Relaxed structures: LaBi3

Films of LaBi3 with (111) faces were cut to different thicknesses. Each has the bulk's composition, and bare surfaces. The in-plane lattice was held at the bulk's, and all atoms relaxed.

LaBi3 (Pm-3m), relaxed in PBE (VASP):
{"group": "Pm-3m", "cell": {"a": 5.025}, "sites": [["Bi", "3c", 0, 0.5, 0.5], ["La", "1a", 0, 0, 0]]}

LaBi3 (Pm-3m), relaxed in vdW-DF2 (SIESTA):
{"group": "Pm-3m", "cell": {"a": 5.251}, "sites": [["Bi", "3c", 0, 0.5, 0.5], ["La", "1a", 0, 0, 0]]}

The (111) surface of LaBi3 (Pm-3m), 5.8 Å film, relaxed in PBE (VASP):
8
Lattice="7.1068 0 0 -3.5534 6.1547 0 0 0 15.8998" pbc="T T F"
Bi 0 2.146 6.456
Bi -1.695 5.082 6.456
Bi 1.695 5.082 6.456
La 3.553 2.052 6.653
La 0 4.103 9.247
Bi 1.858 1.073 9.444
Bi 5.249 1.073 9.444
Bi 3.553 4.009 9.444

The (111) surface of LaBi3 (Pm-3m), 5.8 Å film, relaxed in vdW-DF2 (SIESTA):
8
Lattice="7.4263 0 0 -3.7131 6.4314 0 0 0 15.8998" pbc="T T F"
Bi 0 2.282 6.316
Bi -1.737 5.29 6.316
Bi 1.737 5.29 6.316
La 3.713 2.144 6.695
La 0 4.288 9.205
Bi 1.976 1.141 9.584
Bi 5.45 1.141 9.584
Bi 3.713 4.149 9.584

The (111) surface of LaBi3 (Pm-3m), 8.7 Å film, relaxed in PBE (VASP):
12
Lattice="7.1068 0 0 -3.5534 6.1547 0 0 0 18.7996" pbc="T T F"
Bi 0 2.076 6.481
Bi -1.755 5.116 6.481
Bi 1.755 5.116 6.481
La 3.553 2.052 6.866
Bi 1.777 1.026 9.4
Bi 5.33 1.026 9.4
La 0 4.103 9.4
Bi 3.553 4.103 9.4
La 0 0 11.934
Bi -1.755 3.09 12.319
Bi 1.755 3.09 12.319
Bi 0 6.13 12.319

The (111) surface of LaBi3 (Pm-3m), 8.7 Å film, relaxed in vdW-DF2 (SIESTA):
12
Lattice="7.4263 0 0 -3.7131 6.4314 0 0 0 18.7996" pbc="T T F"
Bi 0 2.216 6.323
Bi -1.794 5.323 6.323
Bi 1.794 5.323 6.323
La 3.713 2.144 6.794
Bi 1.857 1.072 9.4
Bi 5.57 1.072 9.4
La 0 4.288 9.4
Bi 3.713 4.288 9.4
La 0 0 12.006
Bi -1.794 3.252 12.476
Bi 1.794 3.252 12.476
Bi 0 6.359 12.476

The (111) surface of LaBi3 (Pm-3m), 11.6 Å film, relaxed in PBE (VASP):
16
Lattice="7.1068 0 0 -3.5534 6.1547 0 0 0 21.6994" pbc="T T F"
Bi 0 2.126 6.471
Bi -1.712 5.092 6.471
Bi 1.712 5.092 6.471
La 3.553 2.052 6.787
Bi 1.78 1.028 9.39
Bi 5.327 1.028 9.39
Bi 3.553 4.1 9.39
La 0 4.103 9.504
La 0 0 12.195
Bi 3.553 0.004 12.309
Bi 1.78 3.076 12.309
Bi 5.327 3.076 12.309
La 3.553 2.052 14.912
Bi 0 1.977 15.228
Bi -1.841 5.166 15.228
Bi 1.841 5.166 15.228

The (111) surface of LaBi3 (Pm-3m), 11.6 Å film, relaxed in vdW-DF2 (SIESTA):
16
Lattice="7.4263 0 0 -3.7131 6.4314 0 0 0 21.6994" pbc="T T F"
Bi 0 2.259 6.239
Bi -1.757 5.302 6.239
Bi 1.757 5.302 6.239
La 3.713 2.144 6.67
Bi 1.849 1.068 9.337
Bi 5.577 1.068 9.337
Bi 3.713 4.296 9.337
La 0 4.288 9.42
La 0 0 12.279
Bi -1.849 3.22 12.362
Bi 1.849 3.22 12.362
Bi 0 6.423 12.362
La 3.713 2.144 15.03
Bi 0 2.028 15.46
Bi -1.956 5.417 15.46
Bi 1.956 5.417 15.46
